Magnetic moments of Ti3In2MnO9 (C2/m)

The starting structure is that of Tl2Ti4O9 (C2/m), with the Ti on one of its sites replaced by Mn, and Tl replaced by In.

Method
VASP relaxed the atoms and the lattice in PBE+U, with PBE PAW potentials (O, Ti_pv, Mn_pv, In_d), a 520 eV cutoff, Gaussian smearing of 0.05 eV, U = 3.9 eV on Mn d and 6×6×2 k-points along the computed cell's own vectors. r2SCAN was run once at that geometry, with no U, from the same starting spins. The spins are collinear and spin–orbit coupling is left out, so no moment has an orbital part. An atom's moment is the part within a sphere round it, so the atoms' moments needn't add up to the cell's. In a test, such moments on V to Ni lay typically 0.2 to 0.4 μB from measured ordered moments. In a test, a search of spin orders like the one below ended with antiparallel spins for three in four known antiferromagnets, and with parallel ones for seven in eight ferromagnets.

Computing times, on virtual CPUs of a shared server
Method | k-points | Work | Runs | Total CPU time
PBE+U (VASP) | 6×6×2 | 1 cell of 30 atoms, relaxed | 4 | 5.2 h
r2SCAN (VASP) | 6×6×2 | 1 cell of 30 atoms, fixed geometry | 1 | 3.5 h
A total includes any relaxation, mostly from another method's geometry, and further runs for band edges, spin states, other properties or references, whose cells and meshes can differ.

A machine-learned potential finds that the relaxed structure, once disturbed, distorts and gains about 34 meV per atom or more. The atoms moved far, or the cell changed much in shape, as it relaxed. So its bonds may not be those of the starting structure. The PBE+U formation energy is against the pure elements, each relaxed by the same method but with no U on Mn. It includes the fitted corrections of Wang et al. (2021) that the Materials Project uses: −0.687 eV for each O and −1.668 eV for each Mn. In a test on known compounds, such values lay typically 0.05 eV per atom from measured enthalpies, and over 0.18 in one case of ten. It doesn't show whether the crystal is stable against other compounds.

Structure
The crystal is monoclinic (C2/m). Its 30-atom cell in extended XYZ format, in Å:
30
Lattice="0 -3.6116 0 -9.1091 1.8058 0.8217 4.2989 0 -12.2333" pbc="T T T"
O -0.773 0 -9.575
O -4.037 -1.806 -1.836
O -1.008 -1.806 -7.608
O -3.803 0 -3.803
O 0.866 -1.806 -10.129
O -5.676 0 -1.282
O -2.716 0 -6.558
O -2.094 -1.806 -4.853
O 1.729 0 -8.195
O -6.539 -1.806 -3.217
O 3.318 0 -10.314
O -8.129 -1.806 -1.098
O -4.772 -1.806 -6.424
O -0.038 0 -4.987
O -3.184 -1.806 -9.023
O -1.627 0 -2.389
O -1.845 -1.806 -11.486
O -2.965 0 0.074
Ti -1.239 -1.806 -9.809
Ti -3.571 0 -1.603
Ti 1.451 0 -10.238
Ti -6.262 -1.806 -1.174
Ti -2.878 -1.806 -7.067
Ti -1.932 0 -4.345
Mn -0.119 0 -7.196
Mn -4.691 -1.806 -4.215
In -4.534 0 -10.007
In -0.276 -1.806 -1.405
In -6.279 0 -6.54
In 1.469 -1.806 -4.871

Spin moments in μB, in the same order of atoms:
PBE+U: 0.01 0.01 0.02 0.02 0.00 0.00 0.02 0.02 0.01 0.01 0.00 0.00 0.02 0.02 0.00 0.00 0.00 0.00 0.01 0.01 0.01 0.01 0.05 0.05 4.56 4.56 0.00 0.00 0.01 0.01
r2SCAN: 0.02 0.02 0.05 0.05 0.00 0.00 0.02 0.02 0.02 0.02 0.01 0.01 0.03 0.03 0.00 0.00 0.00 0.00 0.02 0.02 0.01 0.01 0.07 0.07 4.45 4.45 0.01 0.01 0.02 0.02

Results
Net spin moment of the 30-atom cell: PBE+U gives 10.00 μB, r2SCAN gives 10.00 μB
Formation energy: PBE+U gives −2.685 eV/atom
Volume: PBE+U gives 12.99 Å³ per atom

In PBE+U the state given has parallel spins, and a gap at the computed k-points. Its spins started with sizes of 0.6 μB on Ti and 5 μB on Mn. The crystal was first relaxed from a start with parallel spins, and one other pattern of signs was then tried at that geometry. The first state is the one given. The other had antiparallel spins that cancel, and lay within 1 meV per atom of Mn of it, above or below. So small a difference leaves the true order open. The relaxation kept the symmetry of the atoms and their starting spins. Any distortions of under 0.02 Å were then averaged out.